Relaxed structures: PdPt3SiGe3

Biaxial strain was applied to PdPt3SiGe3 in the (010) plane. Positive strain is tensile. Indices refer to the conventional cell of the ordered crystal (Pm). The atoms and the rest of the lattice relaxed, so that the only stress is the imposed one.

PdPt3SiGe3 (Pm), -1.6% biaxial strain in the (010) plane, relaxed in PBEsol (GPAW):
{"group": "Pm", "cell": {"a": 5.601, "b": 3.717, "c": 5.997, "beta": 90.09}, "sites": [["Ge", "1a", 0.1817, 0, 0.4099], ["Ge", "1a", 0.6804, 0, 0.0873], ["Ge", "1b", 0.8174, 0.5, 0.592], ["Pd", "1a", 0.5001, 0, 0.6967], ["Pt", "1a", 0.0116, 0, 0.8114], ["Pt", "1b", 0.0005, 0.5, 0.1836], ["Pt", "1b", 0.4952, 0.5, 0.308], ["Si", "1b", 0.3131, 0.5, 0.911]]}

PdPt3SiGe3 (Pm), -0.8% biaxial strain in the (010) plane, relaxed in PBEsol (GPAW):
{"group": "Pm", "cell": {"a": 5.647, "b": 3.68, "c": 6.046, "beta": 90.09}, "sites": [["Ge", "1a", 0.1827, 0, 0.4122], ["Ge", "1a", 0.6815, 0, 0.0848], ["Ge", "1b", 0.8166, 0.5, 0.5893], ["Pd", "1a", 0.4991, 0, 0.6976], ["Pt", "1a", 0.0114, 0, 0.8109], ["Pt", "1b", 0.0011, 0.5, 0.1841], ["Pt", "1b", 0.4957, 0.5, 0.3076], ["Si", "1b", 0.312, 0.5, 0.9135]]}

PdPt3SiGe3 (Pm), +0.8% biaxial strain in the (010) plane, relaxed in PBEsol (GPAW):
{"group": "Pm", "cell": {"a": 5.738, "b": 3.608, "c": 6.144, "beta": 90.09}, "sites": [["Ge", "1a", 0.1846, 0, 0.4163], ["Ge", "1a", 0.6836, 0, 0.0803], ["Ge", "1b", 0.8148, 0.5, 0.5844], ["Pd", "1a", 0.497, 0, 0.6993], ["Pt", "1a", 0.0108, 0, 0.81], ["Pt", "1b", 0.0027, 0.5, 0.185], ["Pt", "1b", 0.4967, 0.5, 0.3067], ["Si", "1b", 0.3099, 0.5, 0.9181]]}

PdPt3SiGe3 (Pm), +1.6% biaxial strain in the (010) plane, relaxed in PBEsol (GPAW):
{"group": "Pm", "cell": {"a": 5.784, "b": 3.572, "c": 6.193, "beta": 90.09}, "sites": [["Ge", "1a", 0.1856, 0, 0.4182], ["Ge", "1a", 0.6846, 0, 0.0782], ["Ge", "1b", 0.8139, 0.5, 0.582], ["Pd", "1a", 0.4959, 0, 0.7002], ["Pt", "1a", 0.0104, 0, 0.8095], ["Pt", "1b", 0.0035, 0.5, 0.1853], ["Pt", "1b", 0.4972, 0.5, 0.3063], ["Si", "1b", 0.3088, 0.5, 0.9202]]}

PdPt3SiGe3 (Pm), +1.6% biaxial strain in the (010) plane, other dimensions held, relaxed in PBEsol (GPAW):
{"group": "Pm", "cell": {"a": 5.784, "b": 3.643, "c": 6.193, "beta": 90.09}, "sites": [["Ge", "1a", 0.1865, 0, 0.4154], ["Ge", "1a", 0.6856, 0, 0.081], ["Ge", "1b", 0.8135, 0.5, 0.5848], ["Pd", "1a", 0.4945, 0, 0.7012], ["Pt", "1a", 0.0088, 0, 0.809], ["Pt", "1b", 0.0049, 0.5, 0.1856], ["Pt", "1b", 0.499, 0.5, 0.3054], ["Si", "1b", 0.3071, 0.5, 0.9176]]}
